Relaxed structures: Ge6SSe4Te

In Ge6SSe4Te at 4.5 GPa, every Ge atom was replaced by Cd, Sn or Pb. Each began in the structure of Ge6SSe4Te, and the atoms and the lattice relaxed at 4.5 GPa within its symmetry.

Ge6SSe4Te (Cm), at 4.5 GPa, relaxed in r2SCAN (VASP):
{"group": "Cm", "cell": {"a": 20.101, "b": 3.892, "c": 7.018, "beta": 109.15}, "sites": [["Ge", "2a", 0.1651, 0, 0.4757], ["Ge", "2a", 0.1722, 0.5, 0.9878], ["Ge", "2a", 0.3335, 0.5, 0.4877], ["Ge", "2a", 0.3342, 0, 0.9739], ["Ge", "2a", 0.489, 0.5, 0.98], ["Ge", "2a", 0.4963, 0, 0.4652], ["S", "2a", 0.4178, 0, 0.7869], ["Se", "2a", 0.0835, 0.5, 0.2673], ["Se", "2a", 0.2529, 0.5, 0.7654], ["Se", "2a", 0.2565, 0, 0.2824], ["Se", "2a", 0.4154, 0.5, 0.2628], ["Te", "2a", 0.0836, 0, 0.765]]}

Ge6SSe4Te (Cm), at 4.5 GPa, relaxed in PBEsol (VASP):
{"group": "Cm", "cell": {"a": 20.068, "b": 3.878, "c": 6.734, "beta": 109.48}, "sites": [["Ge", "2a", 0.0037, 0.5, 0.487], ["Ge", "2a", 0.0071, 0, 0.0056], ["Ge", "2a", 0.162, 0, 0.8331], ["Ge", "2a", 0.1645, 0.5, 0.3113], ["Ge", "2a", 0.325, 0, 0.6603], ["Ge", "2a", 0.3321, 0.5, 0.1478], ["S", "2a", 0.0847, 0.5, 0.9329], ["Se", "2a", 0.0882, 0, 0.427], ["Se", "2a", 0.2439, 0.5, 0.7566], ["Se", "2a", 0.2512, 0, 0.2544], ["Se", "2a", 0.4206, 0, 0.0925], ["Te", "2a", 0.4171, 0.5, 0.5916]]}

Cd6SSe4Te (Cm), at 4.5 GPa, relaxed in r2SCAN (VASP):
{"group": "Cm", "cell": {"a": 20.657, "b": 3.954, "c": 6.902, "beta": 109.39}, "sites": [["Cd", "2a", 0.1667, 0, 0.4826], ["Cd", "2a", 0.1744, 0.5, 0.0252], ["Cd", "2a", 0.3317, 0, 0.9823], ["Cd", "2a", 0.3393, 0.5, 0.5227], ["Cd", "2a", 0.493, 0, 0.4869], ["Cd", "2a", 0.4952, 0.5, 0], ["S", "2a", 0.4162, 0, 0.7535], ["Se", "2a", 0.0813, 0.5, 0.246], ["Se", "2a", 0.2499, 0.5, 0.7446], ["Se", "2a", 0.2559, 0, 0.2605], ["Se", "2a", 0.4128, 0.5, 0.2436], ["Te", "2a", 0.0837, 0, 0.7519]]}

Cd6SSe4Te (Cm), at 4.5 GPa, relaxed in PBEsol (VASP):
{"group": "Cm", "cell": {"a": 20.504, "b": 3.897, "c": 6.832, "beta": 109.21}, "sites": [["Cd", "2a", 0.1667, 0, 0.481], ["Cd", "2a", 0.1751, 0.5, 0.0271], ["Cd", "2a", 0.3315, 0, 0.981], ["Cd", "2a", 0.3396, 0.5, 0.5246], ["Cd", "2a", 0.4924, 0, 0.4863], ["Cd", "2a", 0.4948, 0.5, 0.9997], ["S", "2a", 0.4169, 0, 0.7546], ["Se", "2a", 0.0807, 0.5, 0.2451], ["Se", "2a", 0.2492, 0.5, 0.7432], ["Se", "2a", 0.2567, 0, 0.2618], ["Se", "2a", 0.4122, 0.5, 0.2432], ["Te", "2a", 0.0842, 0, 0.7524]]}

Sn6SSe4Te (Cm), at 4.5 GPa, relaxed in r2SCAN (VASP):
{"group": "Cm", "cell": {"a": 21.684, "b": 4.178, "c": 7.179, "beta": 108.97}, "sites": [["S", "2a", 0.4192, 0, 0.0874], ["Se", "2a", 0.0799, 0.5, 0.914], ["Se", "2a", 0.2474, 0.5, 0.7488], ["Se", "2a", 0.2593, 0, 0.2588], ["Se", "2a", 0.4116, 0.5, 0.5793], ["Sn", "2a", 0.1668, 0, 0.8471], ["Sn", "2a", 0.1731, 0.5, 0.3261], ["Sn", "2a", 0.3324, 0, 0.6751], ["Sn", "2a", 0.3384, 0.5, 0.1606], ["Sn", "2a", 0.4929, 0, 0.4944], ["Sn", "2a", 0.4945, 0.5, 0.9911], ["Te", "2a", 0.0845, 0, 0.4172]]}

Sn6SSe4Te (Cm), at 4.5 GPa, relaxed in PBEsol (VASP):
{"group": "Cm", "cell": {"a": 21.455, "b": 4.128, "c": 7.113, "beta": 109.11}, "sites": [["S", "2a", 0.4185, 0, 0.0841], ["Se", "2a", 0.0794, 0.5, 0.9133], ["Se", "2a", 0.2471, 0.5, 0.7495], ["Se", "2a", 0.2594, 0, 0.2573], ["Se", "2a", 0.4113, 0.5, 0.5794], ["Sn", "2a", 0.1672, 0, 0.8498], ["Sn", "2a", 0.1737, 0.5, 0.3251], ["Sn", "2a", 0.3329, 0, 0.6787], ["Sn", "2a", 0.3388, 0.5, 0.1591], ["Sn", "2a", 0.493, 0, 0.4958], ["Sn", "2a", 0.4942, 0.5, 0.991], ["Te", "2a", 0.0845, 0, 0.4169]]}

Pb6SSe4Te (Cm), at 4.5 GPa, relaxed in r2SCAN (VASP):
{"group": "Cm", "cell": {"a": 22.213, "b": 4.282, "c": 7.395, "beta": 109.33}, "sites": [["Pb", "2a", 0.1672, 0, 0.8488], ["Pb", "2a", 0.1734, 0.5, 0.3259], ["Pb", "2a", 0.3327, 0, 0.6783], ["Pb", "2a", 0.3382, 0.5, 0.1591], ["Pb", "2a", 0.4934, 0, 0.4966], ["Pb", "2a", 0.495, 0.5, 0.9912], ["S", "2a", 0.4181, 0, 0.0833], ["Se", "2a", 0.0802, 0.5, 0.9141], ["Se", "2a", 0.2475, 0.5, 0.7498], ["Se", "2a", 0.2581, 0, 0.2561], ["Se", "2a", 0.4117, 0.5, 0.5798], ["Te", "2a", 0.0845, 0, 0.4171]]}

Pb6SSe4Te (Cm), at 4.5 GPa, relaxed in PBEsol (VASP):
{"group": "Cm", "cell": {"a": 21.951, "b": 4.233, "c": 7.306, "beta": 109.31}, "sites": [["Pb", "2a", 0.0052, 0, 0.009], ["Pb", "2a", 0.0069, 0.5, 0.5036], ["Pb", "2a", 0.1615, 0, 0.8423], ["Pb", "2a", 0.1673, 0.5, 0.3202], ["Pb", "2a", 0.3265, 0, 0.6756], ["Pb", "2a", 0.3327, 0.5, 0.1495], ["S", "2a", 0.0816, 0.5, 0.9164], ["Se", "2a", 0.0887, 0, 0.4207], ["Se", "2a", 0.2411, 0.5, 0.7431], ["Se", "2a", 0.2531, 0, 0.2509], ["Se", "2a", 0.4201, 0, 0.0862], ["Te", "2a", 0.4153, 0.5, 0.5825]]}
